LaGaAl2Sb4 (Cm)

LaGaAl2Sb4 was built from InGaAl2As4 (Cm; itself made from AlAs by substitution) by replacing As by Sb, then replacing In by La.

r2SCAN: meta-GGA DFT (VASP), gave the structure
PBE: plane-wave DFT (VASP), relaxed for itself
PET-MAD-S 1.6: machine-learned potential, relaxed for itself

Computing times, on virtual CPUs of a shared server
Method | k-points | One run
r2SCAN (VASP) | 9×9×5 | not given
r2SCAN (GPAW) | 9×9×5 | 18 min on 8 CPUs
PBE (VASP) | 9×9×5 | not given
rSCAN (VASP) | 9×9×5 | not given
PET-MAD-S 1.6 | n/a | under 1 s on 1 CPU
One run is the wall time to compute the 8-atom cell from scratch, at fixed geometry with those k-points, plus any analysis of its bands, orbitals and charges, which differs between methods.

An atom moved by 1.2 Å as the cell relaxed, so its bonds may not be those that it was built with. The density of states is a broadened average over interpolated bands, and can be 20% or more from the value at the Fermi level itself.

Method | Formation energy (eV/atom) | Volume per atom (Å³) | Bulk modulus (GPa) | Density of states at E_F (states/eV per atom)
r2SCAN | −0.358 | 30.89 | n/a | 0.06
PBE | −0.261 | 31.20 | n/a | 0.10
PET-MAD-S 1.6 | −0.359 | 30.74 | 43 | n/a

It has no band gap in r2SCAN.

At 0 K, PET-MAD-S 1.6 finds no imaginary vibration in a supercell of 64 atoms.

The crystal is monoclinic (Cm). Its primitive cell in POSCAR format:
LaGaAl2Sb4
1.0
7.6594 -2.2449 0.5759
7.6594 2.2449 0.5759
-0.8006 0 7.1259
Al Ga Sb La
2 1 4 1
Direct
0.5114 0.5114 0.5191
0.228 0.228 0.7114
0.7642 0.7642 0.2201
0.598 0.598 0.1964
0.3317 0.3317 0.4004
0.0511 0.0511 0.7138
0.8002 0.8002 0.8551
0.9654 0.9654 0.1336